Relaxed structures: ZnIn2SnO6

Hydrostatic pressure was applied to ZnIn2SnO6. The atoms and the lattice relaxed at each pressure.

ZnIn2SnO6 (P-6m2), unstable to distortion according to a learned potential, relaxed in LDA (CP2K):
{"group": "P-6m2", "cell": {"a": 3.491, "c": 11.754}, "sites": [["In", "2i", "2/3", "1/3", 0.2267], ["O", "1e", "2/3", "1/3", 0], ["O", "1f", "2/3", "1/3", 0.5], ["O", "2g", 0, 0, 0.1735], ["O", "2h", "1/3", "2/3", 0.3336], ["Sn", "1d", "1/3", "2/3", 0.5], ["Zn", "1a", 0, 0, 0]]}

ZnIn2SnO6 (P-6m2), at 5 GPa, relaxed in r2SCAN (VASP):
{"group": "P-6m2", "cell": {"a": 3.499, "c": 11.687}, "sites": [["In", "2i", "2/3", "1/3", 0.2237], ["O", "1e", "2/3", "1/3", 0], ["O", "1f", "2/3", "1/3", 0.5], ["O", "2g", 0, 0, 0.1742], ["O", "2h", "1/3", "2/3", 0.3324], ["Sn", "1d", "1/3", "2/3", 0.5], ["Zn", "1a", 0, 0, 0]]}

ZnIn2SnO6 (P-6m2), at 5 GPa, relaxed in PBE (VASP):
{"group": "P-6m2", "cell": {"a": 3.531, "c": 11.866}, "sites": [["In", "2i", "2/3", "1/3", 0.2258], ["O", "1e", "2/3", "1/3", 0], ["O", "1f", "2/3", "1/3", 0.5], ["O", "2g", 0, 0, 0.1743], ["O", "2h", "1/3", "2/3", 0.3329], ["Sn", "1d", "1/3", "2/3", 0.5], ["Zn", "1a", 0, 0, 0]]}

ZnIn2SnO6 (P-6m2), at 5 GPa, relaxed in LDA (CP2K):
{"group": "P-6m2", "cell": {"a": 3.465, "c": 11.595}, "sites": [["In", "2i", "2/3", "1/3", 0.226], ["O", "1e", "2/3", "1/3", 0], ["O", "1f", "2/3", "1/3", 0.5], ["O", "2g", 0, 0, 0.1733], ["O", "2h", "1/3", "2/3", 0.3325], ["Sn", "1d", "1/3", "2/3", 0.5], ["Zn", "1a", 0, 0, 0]]}

ZnIn2SnO6 (P-6m2), at 10 GPa, relaxed in r2SCAN (VASP):
{"group": "P-6m2", "cell": {"a": 3.476, "c": 11.542}, "sites": [["In", "2i", "2/3", "1/3", 0.2231], ["O", "1e", "2/3", "1/3", 0], ["O", "1f", "2/3", "1/3", 0.5], ["O", "2g", 0, 0, 0.174], ["O", "2h", "1/3", "2/3", 0.3313], ["Sn", "1d", "1/3", "2/3", 0.5], ["Zn", "1a", 0, 0, 0]]}

ZnIn2SnO6 (P-6m2), at 10 GPa, relaxed in PBE (VASP):
{"group": "P-6m2", "cell": {"a": 3.506, "c": 11.694}, "sites": [["In", "2i", "2/3", "1/3", 0.2249], ["O", "1e", "2/3", "1/3", 0], ["O", "1f", "2/3", "1/3", 0.5], ["O", "2g", 0, 0, 0.174], ["O", "2h", "1/3", "2/3", 0.3316], ["Sn", "1d", "1/3", "2/3", 0.5], ["Zn", "1a", 0, 0, 0]]}

ZnIn2SnO6 (P-6m2), at 10 GPa, relaxed in LDA (CP2K):
{"group": "P-6m2", "cell": {"a": 3.442, "c": 11.457}, "sites": [["In", "2i", "2/3", "1/3", 0.2254], ["O", "1e", "2/3", "1/3", 0], ["O", "1f", "2/3", "1/3", 0.5], ["O", "2g", 0, 0, 0.1732], ["O", "2h", "1/3", "2/3", 0.3316], ["Sn", "1d", "1/3", "2/3", 0.5], ["Zn", "1a", 0, 0, 0]]}

ZnIn2SnO6 (P-6m2), at 15 GPa, relaxed in r2SCAN (VASP):
{"group": "P-6m2", "cell": {"a": 3.455, "c": 11.415}, "sites": [["In", "2i", "2/3", "1/3", 0.2227], ["O", "1e", "2/3", "1/3", 0], ["O", "1f", "2/3", "1/3", 0.5], ["O", "2g", 0, 0, 0.174], ["O", "2h", "1/3", "2/3", 0.3304], ["Sn", "1d", "1/3", "2/3", 0.5], ["Zn", "1a", 0, 0, 0]]}

ZnIn2SnO6 (P-6m2), at 15 GPa, relaxed in PBE (VASP):
{"group": "P-6m2", "cell": {"a": 3.482, "c": 11.547}, "sites": [["In", "2i", "2/3", "1/3", 0.2243], ["O", "1e", "2/3", "1/3", 0], ["O", "1f", "2/3", "1/3", 0.5], ["O", "2g", 0, 0, 0.1739], ["O", "2h", "1/3", "2/3", 0.3306], ["Sn", "1d", "1/3", "2/3", 0.5], ["Zn", "1a", 0, 0, 0]]}

ZnIn2SnO6 (P-6m2), at 15 GPa, relaxed in LDA (CP2K):
{"group": "P-6m2", "cell": {"a": 3.423, "c": 11.326}, "sites": [["In", "2i", "2/3", "1/3", 0.2249], ["O", "1e", "2/3", "1/3", 0], ["O", "1f", "2/3", "1/3", 0.5], ["O", "2g", 0, 0, 0.1731], ["O", "2h", "1/3", "2/3", 0.3307], ["Sn", "1d", "1/3", "2/3", 0.5], ["Zn", "1a", 0, 0, 0]]}
